Relaxed structures: Ag8Zn2Ga

Films of Ag8Zn2Ga were cut with (001) or (110) faces. Each has the bulk's composition, and bare surfaces. Indices refer to the conventional cell of the ordered crystal (C2/m). The in-plane lattice was held at the bulk's, and all atoms relaxed.

Ag8Zn2Ga (C2/m), relaxed in PBEsol:
{"group": "C2/m", "cell": {"a": 14.132, "b": 4.112, "c": 6.374, "beta": 107.48}, "sites": [["Ag", "4i", 0.0461, 0.5, 0.7287], ["Ag", "4i", 0.0967, 0, 0.4545], ["Ag", "4i", 0.1432, 0.5, 0.1984], ["Ag", "4i", 0.1799, 0, 0.9215], ["Ga", "2a", 0, 0, 0], ["Zn", "4i", 0.2225, 0.5, 0.6416]]}

The (001) surface of Ag8Zn2Ga (C2/m), 12.2 Å film, relaxed in r2SCAN:
22
Lattice="4.1537 0 0 -2.0769 7.1362 0 0 0 24.6451" pbc="T T F"
Ag 2.077 4.798 6.614
Zn 2.077 2.045 7.204
Ag 0 6.473 7.538
Ag 0 3.611 7.965
Ag 0 0.896 8.628
Ga 2.077 5.347 9.263
Ag 2.077 2.601 9.815
Ag 0 7.001 10.448
Ag 0 4.158 10.89
Zn 0 1.436 11.448
Ag 2.077 5.815 12.023
Ag 2.077 2.864 12.622
Zn 2.077 0.107 13.197
Ag 0 4.521 13.756
Ag 0 1.678 14.197
Ag 2.077 6.078 14.83
Ga 2.077 3.333 15.382
Ag 2.077 0.647 16.017
Ag 0 5.068 16.68
Ag 0 2.207 17.107
Zn 2.077 6.634 17.441
Ag 2.077 3.881 18.031

The (001) surface of Ag8Zn2Ga (C2/m), 12.2 Å film, relaxed in PBEsol:
22
Lattice="4.1115 0 0 -2.0557 7.0658 0 0 0 24.6451" pbc="T T F"
Ag 2.056 4.775 6.678
Zn 2.056 2.043 7.246
Ag 0 6.429 7.583
Ag 0 3.602 8.024
Ag 0 0.898 8.673
Ga 2.056 5.301 9.302
Ag 2.056 2.58 9.828
Ag 0 6.933 10.469
Ag 0 4.118 10.908
Zn 0 1.43 11.443
Ag 2.056 5.757 12.029
Ag 2.056 2.837 12.616
Zn 2.056 0.098 13.202
Ag 0 4.476 13.737
Ag 0 1.661 14.176
Ag 2.056 6.014 14.817
Ga 2.056 3.292 15.343
Ag 2.056 0.63 15.973
Ag 0 4.992 16.621
Ag 0 2.165 17.062
Zn 2.056 6.551 17.399
Ag 2.056 3.819 17.967

The (110) surface of Ag8Zn2Ga (C2/m), 7.8 Å film, relaxed in r2SCAN:
22
Lattice="6.4368 -0.0195 0 -2.1148 7.125 0 0 0 20.4466" pbc="T T F"
Ag 4.524 0.054 6.585
Ag 0.642 1.576 7.012
Zn 3.159 2.203 7.358
Ag -0.994 3.823 7.558
Ag 1.836 4.45 7.778
Ga 4.099 5.972 8.131
Ag 0.204 6.749 8.198
Ag 5.092 1.34 8.966
Zn 1.24 2.409 9.505
Ag 3.655 3.641 9.901
Ag -0.064 4.628 10.161
Ag 2.282 6.087 10.285
Ag -1.437 7.075 10.546
Zn 3.093 1.182 10.942
Ag 5.678 2.231 11.48
Ag 2.014 3.967 12.248
Ga 4.555 4.725 12.315
Ag 0.382 6.266 12.669
Ag 3.212 6.893 12.889
Zn 1.174 1.388 13.088
Ag 3.691 2.015 13.435
Ag -0.191 3.537 13.861

The (110) surface of Ag8Zn2Ga (C2/m), 7.8 Å film, relaxed in PBEsol:
22
Lattice="6.3739 -0.0229 0 -2.0981 7.0534 0 0 0 20.4466" pbc="T T F"
Ag 4.49 0.043 6.623
Ag 0.638 1.532 7.042
Zn 3.137 2.214 7.367
Ag -0.964 3.766 7.58
Ag 1.813 4.445 7.806
Ga 4.112 5.919 8.151
Ag 0.255 6.774 8.32
Ag 5.038 1.307 8.982
Zn 1.216 2.389 9.5
Ag 3.632 3.604 9.865
Ag -0.079 4.599 10.143
Ag 2.269 6.007 10.303
Ag -1.442 7.001 10.581
Zn 3.072 1.163 10.946
Ag 5.625 2.222 11.464
Ag 1.935 3.831 12.126
Ga 4.452 4.664 12.296
Ag 0.378 6.16 12.641
Ag 3.154 6.839 12.866
Zn 1.151 1.338 13.079
Ag 3.651 2.02 13.405
Ag -0.201 3.509 13.823
